Co4Fe5Ni (P2/m)

This crystal was modelled from Co4Pt5Ni (P2/m; itself made from CoPt by substitution) by replacing Pt by Fe.

We optimised the atoms and lattice with plane-wave PBEsol in VASP, keeping the symmetry. For comparison we relaxed it with the machine-learned potential PET-OMat-S.

Computing times, on virtual CPUs of a shared Intel Xeon server
Method | k-points | One run
PBEsol (VASP) | 7×11×3 | not given
PET-OMat-S | n/a | under 1 s on 1 CPU
PBEsol+DMFT (w2dynamics) | 12×8×4 | 18 min on 16 CPUs
One run is the wall time to compute the 10-atom cell from scratch, at fixed geometry with those k-points, plus any analysis of its bands, orbitals and charges, which differs between methods. DMFT's k-points and times are for primitive cells, which can have fewer atoms, and one run covers its bands and all the iterations of its loop.

The cell's proportions changed by 25% as it relaxed. The density of states is a broadened average over interpolated bands, and can be 20% or more from the value at the Fermi level itself. The spins were started parallel, and another order may lie lower.

data_Co4Fe5Ni
_symmetry_space_group_name_H-M 'P2/m'
_symmetry_Int_Tables_number 10
_cell_length_a 4.034
_cell_length_b 2.72
_cell_length_c 10.007
_cell_angle_alpha 90
_cell_angle_beta 95.74
_cell_angle_gamma 90
loop_
_atom_site_label
_atom_site_fract_x
_atom_site_fract_y
_atom_site_fract_z
Co1 0.1712 0 0.7032
Co2 0.2745 0 0.1
Ni1 0.5 0 0.5
Fe1 0.3295 0.5 0.3023
Fe2 0 0.5 0.5
Fe3 0.7748 0.5 0.1004

At 0 K, PET-OMat-S finds it unstable, with imaginary vibration in a supercell of 80 atoms (down to 33i cm⁻¹).

Property | PBEsol | PET-OMat-S
Formation energy (eV/atom) | −0.005 | −0.029
Spin moment per atom (μB) | 2.06 | n/a
Volume per atom (Å³) | 10.92 | 11.44
Bulk modulus (GPa) | n/a | 174
Density of states at E_F (states/eV per atom) | 0.66 | n/a

It has no band gap in PBEsol, and the states at the Fermi level are mainly Fe d and Co d. Dynamical mean-field theory (PBEsol+DMFT in w2dynamics; U = 7.3 eV and J = 0.88 eV on Co d; U = 6.6 eV and J = 0.82 eV on Fe d; U = 8.5 eV and J = 0.93 eV on Ni d) describes the paramagnet at 600 K. Such results depend on U and J. The paramagnet is a bad metal, in which d electrons of Fe scatter too strongly to form quasiparticles, so it has no mass enhancement. It has unscreened d moments of up to 2.3 μB.

A sample of this composition has been made, with a cell that fits Im-3m (Pikula et al., 2011).